Relaxed structures from a DFT study of interstitial Si in GaP (F-43m)

They can include metastable forms and reference structures, such as a clean host or a free molecule. Learned potentials proposed many of the starting structures, and made any amorphous part.

A periodic cell (Ga27P27Si, charge +3, atomic moments summing to 0.6 μB), relaxed in r2SCAN:
55
Lattice="-8.178 0 8.178 0 8.178 8.178 -8.178 8.178 0" pbc="T T T"
Ga -2.739 2.711 0.031
Ga -8.202 8.176 0.03
Ga -5.439 2.714 2.73
Ga -2.731 5.288 2.742
Ga -8.195 5.469 2.731
Ga -10.904 8.177 2.736
Ga -5.623 8.186 2.74
Ga -8.201 10.89 2.744
P -4.116 4.067 4.126
P -6.843 6.793 4.122
P -9.549 9.535 4.098
Ga -10.912 5.469 5.448
Ga -13.619 8.173 5.446
Ga -8.194 8.187 5.448
Ga -10.897 10.894 5.446
Ga -8.171 2.747 5.475
Ga -5.461 5.457 5.467
Ga -5.526 10.97 5.538
Ga -8.107 13.553 5.532
Ga -2.736 8.19 5.632
P -6.818 4.105 6.827
P -9.523 6.797 6.802
P -6.814 9.516 6.826
P -12.299 9.573 6.8
P -9.57 12.266 6.828
P -4.115 6.796 6.852
Ga -10.905 8.192 8.021
Ga -8.098 10.972 8.112
Ga -5.525 13.551 8.114
Ga -5.467 2.744 8.178
Ga -8.179 5.456 8.185
Ga -5.438 8.19 8.206
Ga -10.901 13.65 8.202
P -9.524 4.069 9.531
P -6.792 6.795 9.53
P -15.02 9.572 9.524
P -12.297 12.293 9.524
P -12.241 6.838 9.587
P -9.566 9.507 9.583
P -4.086 9.536 9.563
P -6.815 12.266 9.58
P -9.546 14.994 9.556
Si -10.906 8.188 10.91
Ga -8.012 8.188 10.916
Ga -10.905 11.074 10.913
Ga -13.617 13.649 10.921
P -14.994 12.261 12.247
P -9.571 6.839 12.254
P -12.24 9.505 12.251
P -6.794 9.573 12.308
P -9.516 12.293 12.306
P -12.264 14.999 12.276
P -9.517 9.573 15.028
P -12.239 12.263 15.005
P -14.998 15.03 15.008

A periodic cell (Ga27P27Si), relaxed in r2SCAN:
55
Lattice="-8.178 0 8.178 0 8.178 8.178 -8.178 8.178 0" pbc="T T T"
P -2.014 3.456 3.282
P -6.796 6.827 4.031
P -9.553 9.526 4.034
P -4.082 4.042 4.06
Ga -0.071 5.369 5.3
Ga -5.449 5.491 5.431
Ga -8.142 8.185 5.419
Ga -10.95 10.829 5.606
P -6.807 4.124 6.76
P -9.514 6.821 6.772
P -4.063 6.833 6.772
P -12.346 9.468 6.825
P -6.783 9.552 6.772
P -9.545 12.257 6.8
Ga -5.447 2.759 8.123
Ga -2.71 5.471 8.141
Ga -10.877 8.184 8.13
Ga -5.413 8.2 8.146
Ga -8.147 10.912 8.134
Ga -8.099 5.513 8.151
Si -9.538 4.047 9.406
P -12.338 6.866 9.42
P -14.937 9.476 9.396
P -6.761 6.855 9.513
P -9.522 9.551 9.487
P -4.066 9.552 9.483
P -12.247 12.276 9.487
P -6.788 12.272 9.49
P -9.52 14.999 9.49
Ga -10.912 5.692 10.776
Ga -2.719 8.175 10.838
Ga -16.12 10.889 10.768
Ga -10.882 10.919 10.85
Ga -5.437 10.897 10.846
Ga -8.154 13.639 10.846
Ga -5.403 5.472 10.856
Ga -13.622 8.205 10.852
Ga -8.144 8.217 10.854
P -9.525 6.886 12.208
P -12.251 9.553 12.206
P -6.799 9.563 12.223
P -14.917 12.264 12.197
P -9.524 12.285 12.211
P -12.235 15 12.222
Ga -5.485 8.139 13.556
Ga -10.892 8.202 13.575
Ga -13.605 10.913 13.577
Ga -8.164 10.929 13.575
Ga -10.884 13.636 13.589
P -9.531 9.544 14.9
P -12.261 12.261 14.922
P -15.048 14.939 14.872
Ga -8.196 8.149 16.239
Ga -13.657 13.615 16.243
Ga -10.903 10.883 16.251

A periodic cell (Ga27P27Si, charge +4), relaxed in HSE06:
55
Lattice="-8.178 0 8.178 0 8.178 8.178 -8.178 8.178 0" pbc="T T T"
Ga -5.53 2.816 2.841
Ga -8.06 5.361 2.83
Ga -10.849 8.262 2.893
P -4.012 4.081 4.097
P -6.771 6.855 4.089
P -9.427 9.586 4.119
Ga -8.086 2.811 5.38
Ga -5.52 5.346 5.368
Ga -10.855 5.488 5.476
Ga -13.551 8.212 5.464
Ga -8.145 8.165 5.48
Ga -10.854 10.885 5.464
P -9.493 6.82 6.828
P -4.064 6.779 6.771
P -12.192 9.533 6.822
P -6.786 9.586 6.764
P -9.44 12.23 6.769
P -6.788 4.066 6.858
Ga -13.548 10.886 8.149
Ga -10.84 13.466 8.106
Ga -10.872 2.895 8.247
Ga -13.552 5.464 8.211
Ga -8.142 5.476 8.176
Si -16.183 8.157 8.182
Ga -10.846 8.174 8.18
Ga -5.595 8.2 8.162
Ga -2.804 8.171 8.213
Ga -8.145 10.878 8.184
P -12.192 6.811 9.54
P -14.939 9.502 9.509
P -9.491 9.528 9.53
P -12.216 12.261 9.547
P -6.782 12.271 9.508
P -9.405 15.029 9.482
P -9.446 4.116 9.579
P -6.774 6.796 9.558
P -4.087 9.59 9.58
Ga -10.857 5.456 10.896
Ga -13.544 8.145 10.89
Ga -8.142 8.18 10.877
Ga -16.28 10.914 10.899
Ga -10.848 10.877 10.867
Ga -13.561 13.641 10.892
P -9.452 6.777 12.23
P -12.228 9.563 12.249
P -6.801 9.503 12.295
P -14.917 12.287 12.254
P -9.562 12.264 12.269
P -12.219 14.989 12.268
Ga -10.858 8.118 13.463
Ga -13.574 10.923 13.61
Ga -16.292 13.635 13.62
P -12.233 12.283 14.97
P -14.931 15.018 15.02
P -9.442 9.441 15.07

A periodic cell (Ga27P27Si, charge +3, net moment 1 μB), relaxed in HSE06:
55
Lattice="-8.178 0 8.178 0 8.178 8.178 -8.178 8.178 0" pbc="T T T"
Ga -5.492 2.795 2.816
Ga -8.065 5.377 2.794
Ga -10.85 8.23 2.873
P -4.013 4.082 4.091
P -6.767 6.842 4.088
P -9.448 9.575 4.121
Ga -8.059 2.776 5.391
Ga -5.486 5.359 5.379
Ga -10.847 5.472 5.464
Ga -13.56 8.213 5.464
Ga -8.137 8.166 5.47
Ga -10.857 10.894 5.463
P -6.774 4.079 6.843
P -9.493 6.818 6.82
P -4.084 6.77 6.774
P -12.195 9.535 6.823
P -6.788 9.577 6.779
P -9.454 12.236 6.785
Ga -13.558 10.894 8.146
Ga -10.85 13.487 8.13
Ga -10.86 2.867 8.223
Ga -13.56 5.461 8.209
Ga -8.137 5.47 8.17
Si -16.211 8.173 8.175
Ga -10.845 8.175 8.181
Ga -5.576 8.186 8.17
Ga -2.78 8.174 8.19
Ga -8.139 10.887 8.188
P -12.2 6.816 9.542
P -14.952 9.508 9.502
P -9.493 9.535 9.536
P -6.768 12.264 9.517
P -9.403 15.014 9.514
P -9.456 4.116 9.569
P -6.785 6.792 9.563
P -4.084 9.569 9.576
P -12.225 12.256 9.553
Ga -10.858 5.456 10.896
Ga -13.559 8.151 10.893
Ga -8.139 8.185 10.886
Ga -16.3 10.91 10.902
Ga -10.843 10.893 10.882
Ga -13.572 13.637 10.904
P -9.463 6.788 12.236
P -12.229 9.565 12.248
P -6.774 9.514 12.271
P -14.934 12.28 12.265
P -9.526 12.26 12.272
P -12.227 14.986 12.283
Ga -10.86 8.137 13.488
Ga -13.58 10.919 13.619
Ga -16.306 13.64 13.628
P -9.429 9.495 15.034
P -12.232 12.286 14.972
P -14.943 15.027 15.025

A periodic cell (Ga27P27Si, charge +2), relaxed in HSE06:
55
Lattice="-8.178 0 8.178 0 8.178 8.178 -8.178 8.178 0" pbc="T T T"
Ga -2.787 5.481 2.792
Ga -5.405 8.106 2.774
Ga -8.183 10.898 2.872
P -4.09 4.058 4.091
P -6.831 6.798 4.091
P -9.561 9.512 4.117
Ga -5.386 5.483 5.395
Ga -2.77 8.101 5.41
Ga -8.169 8.175 5.461
Ga -10.893 10.903 5.465
Ga -5.464 10.885 5.463
Ga -8.19 13.613 5.466
P -6.819 4.056 6.823
P -9.564 6.828 6.795
P -4.088 6.799 6.835
P -12.243 9.512 6.796
P -6.819 9.531 6.819
P -9.537 12.253 6.823
Si -8.177 2.721 8.178
Ga -8.181 5.581 8.179
Ga -10.899 8.175 8.188
Ga -5.463 8.176 8.17
Ga -13.485 10.897 8.177
Ga -8.179 10.892 8.18
Ga -2.872 10.895 8.179
Ga -10.892 13.613 8.171
Ga -5.464 13.612 8.189
Ga -8.178 16.202 8.18
P -9.536 4.057 9.538
P -12.267 6.798 9.527
P -14.997 9.523 9.54
P -9.54 9.531 9.539
P -6.821 12.254 9.538
P -6.797 6.828 9.562
P -4.117 9.511 9.56
P -12.244 12.281 9.563
P -9.562 14.963 9.565
Ga -8.189 8.176 10.896
Ga -10.896 10.885 10.895
Ga -5.465 10.903 10.892
Ga -13.629 13.63 10.91
Ga -8.17 13.612 10.895
Ga -10.912 16.349 10.91
P -6.797 9.513 12.241
P -9.564 12.28 12.246
P -9.525 6.798 12.269
P -12.266 9.55 12.271
P -14.975 12.281 12.293
P -12.27 14.989 12.268
Ga -8.182 10.893 13.488
Ga -10.913 13.631 13.624
Ga -13.629 16.349 13.626
P -9.539 9.524 15.003
P -12.292 12.281 14.972
P -14.972 14.961 14.974

A periodic cell (Ga27P27Si), relaxed in HSE06:
55
Lattice="-8.178 0 8.178 0 8.178 8.178 -8.178 8.178 0" pbc="T T T"
Ga -5.403 2.752 2.676
Ga -10.849 8.205 2.718
Ga -8.108 5.409 2.76
P -4.059 4.134 4.033
P -6.774 6.839 4.067
P -9.487 9.573 4.081
Ga -2.696 2.792 5.372
Ga -5.403 5.494 5.413
Ga -8.123 8.202 5.438
Ga -8.017 2.634 5.529
Ga -10.788 5.415 5.466
P -6.753 4.161 6.801
P -9.451 6.815 6.8
P -4.037 6.825 6.798
Si -12.134 9.501 6.819
P -6.757 9.557 6.8
P -9.492 12.271 6.785
P -14.187 8.912 7.467
Ga -10.855 13.633 8.147
Ga -10.867 2.745 8.162
Ga -5.322 2.973 8.191
Ga -13.57 5.457 8.167
Ga -8.123 5.476 8.163
Ga -10.798 8.15 8.181
Ga -0.157 8.107 8.228
Ga -5.399 8.192 8.16
Ga -8.136 10.91 8.157
P -9.497 4.111 9.512
P -12.213 6.827 9.519
P -6.755 6.826 9.526
P -14.962 9.503 9.534
P -9.47 9.538 9.534
P -4.034 9.552 9.523
P -6.772 12.279 9.507
P -12.133 12.321 9.616
P -9.552 14.913 9.617
Ga -8.161 2.769 10.901
Ga -10.869 5.478 10.862
Ga -13.573 8.176 10.887
Ga -8.126 8.187 10.879
Ga -10.789 10.887 10.935
Ga -13.582 13.648 10.891
P -9.499 6.831 12.236
P -12.217 9.548 12.243
P -6.74 9.535 12.19
P -12.121 14.918 12.206
P -9.411 12.202 12.331
P -14.936 12.276 12.252
Ga -5.315 8.153 13.392
Ga -8.149 5.456 13.59
Ga -10.863 8.186 13.602
Ga -13.573 10.913 13.61
P -9.525 9.533 14.996
P -12.218 12.276 14.975
P -14.946 14.987 15.004

A periodic cell (Ga27P27Si, charge -1, net moment 1 μB), relaxed in HSE06:
55
Lattice="-8.178 0 8.178 0 8.178 8.178 -8.178 8.178 0" pbc="T T T"
Ga -5.457 5.47 0.028
Ga -2.747 0.024 2.74
Ga -2.75 5.399 2.748
Ga -0.031 2.764 2.779
Ga -5.482 8.129 2.759
P -4.13 4.078 4.125
P -6.865 6.787 4.126
P -9.585 9.575 4.115
Ga -8.207 8.19 5.444
Ga -2.762 8.188 5.429
Ga -2.717 2.767 5.466
Ga -5.488 5.458 5.469
Ga -5.486 10.923 5.452
Ga -8.189 13.659 5.507
P -12.093 9.314 6.607
P -6.874 4.11 6.791
P -9.501 6.747 6.772
P -4.131 6.84 6.811
P -6.844 9.553 6.816
P -9.575 12.298 6.859
Ga -8.205 5.442 8.182
Ga -2.769 5.509 8.191
Ga -10.812 8.048 8.176
Ga -5.494 8.192 8.191
Ga -0.083 8.157 8.176
Ga -8.196 10.917 8.187
Ga -2.747 10.91 8.189
P -13.101 9.318 8.508
Ga -5.812 3.208 8.605
P -9.568 9.536 9.511
P -9.56 4.087 9.556
P -12.239 6.759 9.587
P -6.861 6.827 9.557
Si -15.146 9.447 9.618
P -4.122 9.55 9.551
P -6.84 12.278 9.554
P -9.592 14.985 9.564
P -12.261 12.443 9.657
Ga -8.231 8.191 10.912
Ga -11.007 10.848 10.855
Ga -5.489 10.908 10.921
Ga -8.226 13.62 10.923
Ga -5.487 5.538 10.981
P -9.598 12.214 12.235
P -9.567 6.798 12.277
P -12.328 9.523 12.282
P -6.849 9.534 12.281
P -15.03 12.315 12.303
P -12.26 14.998 12.276
Ga -5.481 8.124 13.586
Ga -8.235 10.878 13.639
Ga -10.922 13.594 13.618
P -9.6 9.522 14.988
P -12.296 12.267 15.005
P -15.005 15.009 15.025

A periodic cell (Ga27P27Si, charge -2), relaxed in HSE06:
55
Lattice="-8.178 0 8.178 0 8.178 8.178 -8.178 8.178 0" pbc="T T T"
P -7.557 9.124 2.124
Ga -5.37 2.718 2.699
Ga -8.101 5.451 2.665
Ga -10.773 8.169 2.664
P -6.702 6.763 4.044
P -9.461 9.555 4.038
P -3.994 4.055 4.07
Ga -8.096 8.162 5.349
Ga -8.093 2.725 5.398
Ga -5.383 5.431 5.385
Ga -10.827 5.464 5.392
Ga -13.571 8.161 5.447
Ga -10.847 10.805 5.428
P -6.8 4.171 6.743
P -6.751 9.533 6.748
P -9.493 12.238 6.744
P -9.482 6.848 6.75
P -4.009 6.797 6.76
Si -12.222 9.532 6.786
Ga -5.243 3.024 7.979
Ga -10.823 2.73 8.134
Ga -13.563 5.45 8.137
Ga -8.13 5.526 8.107
Ga -16.246 8.198 8.109
Ga -10.889 8.162 8.139
Ga -5.365 8.188 8.112
Ga -8.128 10.896 8.12
Ga -10.811 13.611 8.135
P -14.086 9.19 8.649
P -9.469 14.952 9.444
P -9.492 4.16 9.462
P -12.17 6.741 9.536
P -6.75 6.852 9.493
P -9.484 9.518 9.485
P -3.998 9.533 9.498
P -6.743 12.232 9.492
P -12.177 12.346 9.537
Ga -13.554 8.194 10.827
Ga -10.835 10.901 10.834
Ga -8.192 2.957 10.941
Ga -10.859 5.425 10.87
Ga -5.359 5.528 10.868
Ga -8.128 8.205 10.87
P -9.473 6.795 12.221
P -6.742 9.519 12.226
P -12.202 9.55 12.206
P -14.885 12.339 12.236
P -9.467 12.261 12.21
P -12.181 15.029 12.222
Ga -10.831 8.174 13.577
Ga -13.564 10.907 13.572
Ga -16.298 13.604 13.603
P -9.459 9.55 14.947
P -12.191 12.268 14.94
P -14.958 14.921 14.918

A periodic cell (Ga27P27Si, charge +1, net moment 1 μB), relaxed in HSE06:
55
Lattice="-8.178 0 8.178 0 8.178 8.178 -8.178 8.178 0" pbc="T T T"
Ga -5.452 8.134 2.723
Ga -2.791 5.489 2.805
Ga -8.175 10.889 2.838
P -4.083 4.046 4.096
P -6.819 6.794 4.094
P -9.553 9.506 4.117
Ga -5.372 5.488 5.392
Ga -2.754 8.102 5.429
Ga -5.448 10.873 5.45
Ga -8.163 8.167 5.459
Ga -10.886 10.887 5.47
Ga -8.178 13.605 5.465
P -6.8 4.077 6.798
P -9.565 6.831 6.793
P -4.084 6.792 6.839
P -12.24 9.508 6.804
P -6.815 9.53 6.819
P -9.534 12.248 6.825
Si -8.237 2.871 8.125
Ga -8.186 5.578 8.173
Ga -10.898 8.168 8.194
Ga -5.459 8.173 8.172
Ga -13.522 10.888 8.181
Ga -8.175 10.889 8.182
Ga -2.85 10.892 8.17
Ga -10.892 13.605 8.181
Ga -5.455 13.611 8.191
Ga -8.178 16.245 8.178
P -12.263 6.793 9.536
P -15.017 9.549 9.52
P -9.539 9.531 9.543
P -6.817 12.25 9.542
P -9.558 4.076 9.562
P -6.794 6.826 9.563
P -4.111 9.506 9.562
P -12.248 12.267 9.563
P -9.55 14.961 9.558
Ga -8.186 8.172 10.898
Ga -10.909 10.873 10.909
Ga -5.462 10.89 10.893
Ga -13.625 13.617 10.909
Ga -8.167 13.613 10.903
Ga -10.903 16.339 10.911
P -6.795 9.507 12.244
P -9.562 12.273 12.244
P -9.519 6.792 12.274
P -12.268 9.515 12.267
P -14.971 12.269 12.289
P -12.267 14.98 12.271
Ga -8.188 10.89 13.508
Ga -10.906 13.617 13.628
Ga -13.626 16.341 13.633
P -9.54 9.526 14.995
P -12.29 12.274 14.972
P -14.976 14.959 14.986

A periodic cell (Ga27P27Si, charge +4), relaxed in DD-RSH-CAM:
55
Lattice="-8.178 0 8.178 0 8.178 8.178 -8.178 8.178 0" pbc="T T T"
Ga -5.53 2.814 2.841
Ga -8.062 5.362 2.829
Ga -10.844 8.259 2.891
P -4.011 4.081 4.097
P -6.771 6.857 4.088
P -9.424 9.588 4.12
Ga -8.089 2.81 5.382
Ga -5.521 5.346 5.369
Ga -10.856 5.489 5.476
Ga -13.553 8.21 5.467
Ga -8.146 8.164 5.481
Ga -10.854 10.884 5.465
P -9.494 6.819 6.828
P -4.067 6.779 6.771
P -12.192 9.532 6.823
P -6.787 9.589 6.762
P -9.438 12.231 6.768
P -6.789 4.065 6.861
Ga -10.837 13.468 8.108
Ga -10.867 2.893 8.243
Ga -13.554 5.466 8.211
Ga -8.142 5.477 8.176
Si -16.186 8.158 8.182
Ga -10.845 8.173 8.181
Ga -5.596 8.2 8.161
Ga -2.8 8.171 8.211
Ga -13.549 10.883 8.15
Ga -8.145 10.877 8.184
P -12.192 6.811 9.54
P -14.946 9.496 9.503
P -9.491 9.528 9.53
P -12.217 12.262 9.546
P -6.783 12.271 9.507
P -9.398 15.029 9.482
P -9.444 4.116 9.58
P -6.774 6.795 9.559
P -4.088 9.589 9.579
Ga -10.856 5.455 10.896
Ga -13.545 8.145 10.887
Ga -8.142 8.179 10.877
Ga -16.277 10.912 10.897
Ga -10.849 10.876 10.866
Ga -13.56 13.642 10.892
P -9.451 6.777 12.231
P -12.229 9.563 12.249
P -6.803 9.501 12.296
P -14.917 12.289 12.253
P -9.566 12.264 12.269
P -12.219 14.991 12.268
Ga -10.855 8.121 13.465
Ga -13.574 10.924 13.61
Ga -16.289 13.638 13.622
P -12.234 12.284 14.971
P -14.939 15.024 15.026
P -9.434 9.443 15.07

A periodic cell (Ga27P27Si, charge +3, net moment 1 μB), relaxed in DD-RSH-CAM:
55
Lattice="-8.178 0 8.178 0 8.178 8.178 -8.178 8.178 0" pbc="T T T"
Ga -5.493 2.794 2.817
Ga -8.065 5.376 2.793
Ga -10.847 8.227 2.872
P -4.011 4.082 4.091
P -6.767 6.845 4.087
P -9.446 9.576 4.12
Ga -8.059 2.776 5.391
Ga -5.487 5.357 5.379
Ga -10.848 5.472 5.464
Ga -13.562 8.211 5.467
Ga -8.138 8.166 5.471
Ga -10.856 10.893 5.464
P -6.775 4.078 6.845
P -9.494 6.818 6.82
P -4.085 6.77 6.775
P -12.195 9.534 6.824
P -6.788 9.579 6.777
P -9.452 12.238 6.784
Ga -13.56 10.891 8.147
Ga -10.848 13.487 8.133
Ga -10.858 2.864 8.22
Ga -13.562 5.464 8.207
Ga -8.138 5.47 8.17
Si -16.214 8.173 8.174
Ga -10.845 8.174 8.181
Ga -5.576 8.186 8.169
Ga -2.776 8.174 8.19
Ga -8.139 10.886 8.188
P -12.2 6.816 9.541
P -14.959 9.503 9.496
P -9.494 9.534 9.535
P -6.768 12.264 9.514
P -9.399 15.017 9.512
P -9.454 4.115 9.569
P -6.784 6.791 9.564
P -4.084 9.569 9.576
P -12.226 12.255 9.553
Ga -10.857 5.456 10.896
Ga -13.561 8.152 10.89
Ga -8.139 8.184 10.885
Ga -16.297 10.908 10.9
Ga -10.843 10.892 10.882
Ga -13.57 13.637 10.904
P -9.462 6.788 12.237
P -12.231 9.566 12.247
P -6.774 9.512 12.272
P -14.934 12.282 12.264
P -9.528 12.26 12.273
P -12.228 14.987 12.284
Ga -10.858 8.14 13.49
Ga -13.58 10.92 13.618
Ga -16.303 13.642 13.631
P -9.423 9.494 15.035
P -12.233 12.287 14.973
P -14.95 15.034 15.031

A periodic cell (Ga27P27Si, charge +2), relaxed in DD-RSH-CAM:
55
Lattice="-8.178 0 8.178 0 8.178 8.178 -8.178 8.178 0" pbc="T T T"
Ga -2.783 5.476 2.788
Ga -5.405 8.105 2.775
Ga -8.185 10.899 2.872
P -4.088 4.055 4.092
P -6.833 6.796 4.096
P -9.564 9.509 4.119
Ga -5.391 5.474 5.4
Ga -2.767 8.101 5.414
Ga -8.169 8.177 5.463
Ga -10.893 10.903 5.467
Ga -5.465 10.884 5.463
Ga -8.192 13.614 5.468
P -6.824 4.052 6.827
P -9.567 6.827 6.791
P -4.092 6.796 6.834
P -12.24 9.507 6.795
P -6.819 9.532 6.821
P -9.536 12.251 6.824
Si -8.174 2.719 8.179
Ga -8.182 5.577 8.178
Ga -10.895 8.176 8.189
Ga -5.463 8.177 8.169
Ga -13.484 10.898 8.176
Ga -8.18 10.891 8.179
Ga -2.867 10.891 8.173
Ga -10.891 13.614 8.167
Ga -5.467 13.614 8.19
Ga -8.175 16.216 8.189
P -9.535 4.053 9.535
P -12.264 6.796 9.525
P -14.991 9.529 9.546
P -9.539 9.533 9.538
P -6.823 12.251 9.536
P -6.795 6.83 9.562
P -4.119 9.511 9.562
P -12.241 12.285 9.565
P -9.564 14.965 9.565
Ga -8.191 8.177 10.894
Ga -10.895 10.884 10.893
Ga -5.465 10.905 10.892
Ga -13.629 13.631 10.909
Ga -8.168 13.614 10.892
Ga -10.913 16.351 10.909
P -6.797 9.51 12.238
P -9.565 12.284 12.241
P -9.524 6.796 12.267
P -12.265 9.551 12.271
P -14.973 12.284 12.296
P -12.272 14.991 12.267
Ga -8.183 10.893 13.489
Ga -5.453 8.172 13.626
Ga -10.916 13.631 13.621
P -9.537 9.525 14.997
P -12.295 12.284 14.971
P -14.975 14.966 14.976

A periodic cell (Ga27P27Si), relaxed in DD-RSH-CAM:
55
Lattice="-8.178 0 8.178 0 8.178 8.178 -8.178 8.178 0" pbc="T T T"
Ga -5.404 2.752 2.673
Ga -10.848 8.207 2.719
Ga -8.107 5.405 2.764
P -4.064 4.138 4.029
P -6.775 6.843 4.065
P -9.485 9.575 4.082
Ga -2.698 2.796 5.368
Ga -5.405 5.496 5.412
Ga -8.123 8.203 5.437
Ga -8.009 2.625 5.537
Ga -10.783 5.411 5.467
P -6.753 4.163 6.801
P -9.451 6.817 6.798
P -4.037 6.825 6.798
Si -12.137 9.502 6.817
P -6.757 9.558 6.8
P -9.493 12.271 6.783
P -14.185 8.907 7.47
Ga -10.855 13.633 8.147
Ga -10.869 2.746 8.162
Ga -5.322 2.974 8.194
Ga -13.572 5.458 8.165
Ga -8.124 5.477 8.163
Ga -10.799 8.147 8.184
Ga -0.157 8.105 8.229
Ga -5.398 8.192 8.159
Ga -8.137 10.91 8.155
P -9.498 4.111 9.511
P -12.215 6.826 9.519
P -6.755 6.826 9.526
P -14.965 9.506 9.53
P -9.471 9.54 9.533
P -4.034 9.551 9.523
P -6.774 12.28 9.504
P -12.129 12.321 9.622
P -9.551 14.91 9.622
Ga -8.161 2.77 10.899
Ga -10.868 5.478 10.862
Ga -13.575 8.178 10.884
Ga -8.128 8.187 10.877
Ga -10.785 10.887 10.941
Ga -13.582 13.648 10.892
P -9.499 6.832 12.236
P -12.219 9.55 12.241
P -6.739 9.535 12.187
P -12.115 14.913 12.207
P -9.401 12.194 12.34
P -14.937 12.277 12.252
Ga -5.315 8.149 13.389
Ga -8.15 5.457 13.59
Ga -10.865 8.186 13.6
Ga -13.574 10.913 13.609
P -9.528 9.532 14.998
P -12.22 12.278 14.973
P -14.947 14.991 15.001

A periodic cell (Ga27P27Si, charge -1, net moment 1 μB), relaxed in DD-RSH-CAM:
55
Lattice="-8.178 0 8.178 0 8.178 8.178 -8.178 8.178 0" pbc="T T T"
Ga -5.456 5.47 0.029
Ga -2.747 0.026 2.74
Ga -2.747 5.394 2.75
Ga -0.03 2.77 2.781
Ga -5.477 8.122 2.761
P -4.133 4.078 4.126
P -6.868 6.787 4.124
P -9.587 9.58 4.114
Ga -8.208 8.193 5.441
Ga -2.762 8.187 5.426
Ga -2.717 2.773 5.47
Ga -5.487 5.461 5.468
Ga -5.486 10.924 5.453
Ga -8.189 13.659 5.508
P -12.096 9.324 6.615
P -6.872 4.106 6.784
P -9.501 6.747 6.769
P -4.132 6.844 6.81
P -6.844 9.553 6.815
P -9.572 12.301 6.862
Ga -8.202 5.44 8.178
Ga -2.768 5.512 8.187
Ga -10.814 8.048 8.177
Ga -5.495 8.193 8.192
Ga -0.086 8.152 8.171
Ga -8.193 10.917 8.187
Ga -2.747 10.91 8.189
P -13.107 9.307 8.515
Ga -5.814 3.209 8.608
P -9.566 9.535 9.508
P -9.558 4.087 9.553
P -12.234 6.755 9.588
P -6.862 6.827 9.556
Si -15.149 9.44 9.621
P -4.123 9.552 9.551
P -6.839 12.28 9.554
P -9.593 14.985 9.567
P -12.255 12.444 9.656
Ga -8.231 8.19 10.912
Ga -11.01 10.841 10.85
Ga -5.489 10.908 10.921
Ga -8.228 13.616 10.923
Ga -5.485 5.54 10.981
P -9.603 12.209 12.23
P -9.567 6.797 12.277
P -12.331 9.524 12.283
P -6.849 9.534 12.281
P -15.027 12.319 12.305
P -12.259 15.003 12.28
Ga -5.483 8.128 13.593
Ga -8.237 10.876 13.636
Ga -10.922 13.592 13.616
P -9.603 9.524 14.987
P -12.295 12.268 15.006
P -15.004 15.007 15.026

A periodic cell (Ga27P27Si, charge -2), relaxed in DD-RSH-CAM:
55
Lattice="-8.178 0 8.178 0 8.178 8.178 -8.178 8.178 0" pbc="T T T"
P -7.552 9.129 2.119
Ga -5.378 2.716 2.704
Ga -8.1 5.446 2.664
Ga -10.765 8.167 2.656
P -6.704 6.757 4.047
P -9.453 9.553 4.028
P -3.988 4.046 4.067
Ga -8.095 8.162 5.349
Ga -8.092 2.729 5.396
Ga -5.378 5.424 5.382
Ga -10.833 5.461 5.395
Ga -13.571 8.153 5.445
Ga -10.84 10.797 5.425
P -6.81 4.185 6.744
P -9.487 6.851 6.746
P -6.753 9.536 6.748
P -9.49 12.231 6.744
P -4.021 6.791 6.769
Si -12.225 9.529 6.787
Ga -5.247 3.034 7.974
Ga -10.821 2.722 8.131
Ga -13.564 5.454 8.136
Ga -8.138 5.534 8.113
Ga -16.236 8.205 8.103
Ga -10.894 8.155 8.145
Ga -5.362 8.199 8.116
Ga -8.13 10.892 8.125
Ga -10.805 13.611 8.132
P -14.073 9.189 8.652
P -9.456 14.952 9.438
P -9.501 4.159 9.46
P -12.177 6.74 9.546
P -6.743 6.854 9.488
P -9.493 9.517 9.486
P -3.998 9.541 9.507
P -6.74 12.232 9.488
P -12.176 12.353 9.536
Ga -13.56 8.193 10.835
Ga -10.84 10.903 10.834
Ga -8.188 2.968 10.94
Ga -10.857 5.427 10.877
Ga -5.357 5.533 10.868
Ga -8.127 8.204 10.862
P -9.473 6.808 12.221
P -12.197 9.546 12.208
P -6.747 9.511 12.23
P -14.88 12.345 12.241
P -9.47 12.263 12.211
P -12.173 15.032 12.219
Ga -10.839 8.167 13.585
Ga -13.563 10.902 13.571
Ga -16.306 13.605 13.6
P -9.455 9.549 14.937
P -12.194 12.264 14.944
P -14.964 14.918 14.915

A periodic cell (Ga27P27Si, charge +1, net moment 1 μB), relaxed in DD-RSH-CAM:
55
Lattice="-8.178 0 8.178 0 8.178 8.178 -8.178 8.178 0" pbc="T T T"
Ga -5.452 8.13 2.723
Ga -2.79 5.487 2.805
Ga -8.176 10.891 2.836
P -4.083 4.043 4.096
P -6.821 6.794 4.096
P -9.553 9.507 4.115
Ga -5.372 5.486 5.393
Ga -2.753 8.1 5.43
Ga -5.448 10.873 5.45
Ga -8.163 8.168 5.459
Ga -10.886 10.885 5.471
Ga -8.178 13.605 5.465
P -6.799 4.077 6.798
P -9.566 6.832 6.792
P -4.085 6.792 6.842
P -12.241 9.508 6.804
P -6.815 9.531 6.818
P -9.533 12.248 6.825
Si -8.237 2.872 8.125
Ga -8.187 5.575 8.172
Ga -10.897 8.169 8.194
Ga -5.46 8.174 8.173
Ga -13.523 10.891 8.179
Ga -8.175 10.888 8.182
Ga -2.848 10.894 8.17
Ga -10.892 13.605 8.181
Ga -5.455 13.61 8.192
Ga -8.179 16.242 8.177
P -12.261 6.793 9.534
P -15.017 9.546 9.519
P -9.539 9.532 9.543
P -6.818 12.25 9.541
P -9.559 4.077 9.562
P -6.795 6.825 9.562
P -4.109 9.506 9.561
P -12.249 12.268 9.563
P -9.551 14.961 9.559
Ga -8.185 8.174 10.897
Ga -10.909 10.873 10.909
Ga -5.463 10.889 10.893
Ga -13.626 13.618 10.909
Ga -8.166 13.613 10.903
Ga -10.903 16.339 10.912
P -6.796 9.508 12.247
P -9.563 12.274 12.243
P -9.516 6.793 12.272
P -12.268 9.514 12.267
P -14.97 12.27 12.288
P -12.267 14.98 12.271
Ga -8.189 10.893 13.51
Ga -10.905 13.616 13.629
Ga -13.625 16.341 13.633
P -9.539 9.525 14.997
P -12.291 12.275 14.972
P -14.975 14.959 14.985
